Relaxed structures: SnGe

The crystal structure of SnGe at 4 GPa was changed from I-4m2 to NiAs type or zinc blende. The composition was held, and the atoms and the lattice relaxed at 4 GPa within each structure's symmetry.

SnGe (P63/mmc), at 4 GPa, relaxed in PBEsol:
{"group": "P6_3/mmc", "cell": {"a": 3.782, "c": 7.153}, "sites": [["Ge", "2c", "1/3", "2/3", 0.25], ["Sn", "2a", 0, 0, 0]]}
